Relaxed structures: Sn2WMoS8

In Sn2WMoS8, every W atom was replaced by Cr, Te or Re. Each began in the structure of Sn2WMoS8, and the atoms and the lattice relaxed within its symmetry.

Sn2WMoS8 (P3m1), relaxed in optB88-vdW (CP2K):
{"group": "P3m1", "cell": {"a": 3.42, "c": 24.444}, "sites": [["Mo", "1a", 0, 0, 0.8762], ["S", "1a", 0, 0, 0.0613], ["S", "1a", 0, 0, 0.1845], ["S", "1a", 0, 0, 0.5593], ["S", "1a", 0, 0, 0.6954], ["S", "1b", "1/3", "2/3", 0.3055], ["S", "1b", "1/3", "2/3", 0.4416], ["S", "1b", "1/3", "2/3", 0.8145], ["S", "1b", "1/3", "2/3", 0.9379], ["Sn", "1a", 0, 0, 0.3737], ["Sn", "1b", "1/3", "2/3", 0.6272], ["W", "1b", "1/3", "2/3", 0.1228]]}

Sn2CrMoS8 (P3m1), spin-polarized, not the ground state, unstable to distortion according to a learned potential, relaxed in rVV10 (our DFT code) (doubtful: two programs disagree under rVV10):
{"group": "P3m1", "cell": {"a": 3.462, "c": 23.949}, "sites": [["Cr", "1b", "1/3", "2/3", 0.124], ["Mo", "1a", 0, 0, 0.8802], ["S", "1a", 0, 0, 0.0658], ["S", "1a", 0, 0, 0.1824], ["S", "1a", 0, 0, 0.5579], ["S", "1a", 0, 0, 0.6962], ["S", "1b", "1/3", "2/3", 0.2996], ["S", "1b", "1/3", "2/3", 0.438], ["S", "1b", "1/3", "2/3", 0.8173], ["S", "1b", "1/3", "2/3", 0.943], ["Sn", "1a", 0, 0, 0.3689], ["Sn", "1b", "1/3", "2/3", 0.6269]]}

Sn2TeMoS8 (P3m1), unstable to distortion according to a learned potential, relaxed in rVV10 (our DFT code):
{"group": "P3m1", "cell": {"a": 3.557, "c": 24.481}, "sites": [["Mo", "1a", 0, 0, 0.8708], ["S", "1a", 0, 0, 0.0507], ["S", "1a", 0, 0, 0.1969], ["S", "1a", 0, 0, 0.5596], ["S", "1a", 0, 0, 0.694], ["S", "1b", "1/3", "2/3", 0.3115], ["S", "1b", "1/3", "2/3", 0.4459], ["S", "1b", "1/3", "2/3", 0.8103], ["S", "1b", "1/3", "2/3", 0.9311], ["Sn", "1a", 0, 0, 0.3789], ["Sn", "1b", "1/3", "2/3", 0.6267], ["Te", "1b", "1/3", "2/3", 0.1238]]}

Sn2ReMoS8 (P3m1), unstable to distortion according to a learned potential, relaxed in r2SCAN+rVV10 (our DFT code):
{"group": "P3m1", "cell": {"a": 3.399, "c": 24.409}, "sites": [["Mo", "1a", 0, 0, 0.8789], ["Re", "1b", "1/3", "2/3", 0.1232], ["S", "1a", 0, 0, 0.0655], ["S", "1a", 0, 0, 0.1809], ["S", "1a", 0, 0, 0.561], ["S", "1a", 0, 0, 0.6942], ["S", "1b", "1/3", "2/3", 0.3036], ["S", "1b", "1/3", "2/3", 0.4369], ["S", "1b", "1/3", "2/3", 0.8178], ["S", "1b", "1/3", "2/3", 0.9399], ["Sn", "1a", 0, 0, 0.3705], ["Sn", "1b", "1/3", "2/3", 0.6276]]}

Sn2ReMoS8 (P3m1), unstable to distortion according to a learned potential, relaxed in rVV10 (our DFT code):
{"group": "P3m1", "cell": {"a": 3.458, "c": 24.134}, "sites": [["Mo", "1a", 0, 0, 0.8782], ["Re", "1b", "1/3", "2/3", 0.1238], ["S", "1a", 0, 0, 0.0646], ["S", "1a", 0, 0, 0.1831], ["S", "1a", 0, 0, 0.558], ["S", "1a", 0, 0, 0.6953], ["S", "1b", "1/3", "2/3", 0.3025], ["S", "1b", "1/3", "2/3", 0.44], ["S", "1b", "1/3", "2/3", 0.8157], ["S", "1b", "1/3", "2/3", 0.9405], ["Sn", "1a", 0, 0, 0.3717], ["Sn", "1b", "1/3", "2/3", 0.6266]]}

Sn2ReMoS8 (P3m1), unstable to distortion according to a learned potential, relaxed in optB88-vdW (CP2K):
{"group": "P3m1", "cell": {"a": 3.446, "c": 24.08}, "sites": [["Mo", "1a", 0, 0, 0.8783], ["Re", "1b", "1/3", "2/3", 0.1235], ["S", "1a", 0, 0, 0.0645], ["S", "1a", 0, 0, 0.1827], ["S", "1a", 0, 0, 0.5579], ["S", "1a", 0, 0, 0.6958], ["S", "1b", "1/3", "2/3", 0.3022], ["S", "1b", "1/3", "2/3", 0.4403], ["S", "1b", "1/3", "2/3", 0.8159], ["S", "1b", "1/3", "2/3", 0.9405], ["Sn", "1a", 0, 0, 0.3716], ["Sn", "1b", "1/3", "2/3", 0.6268]]}
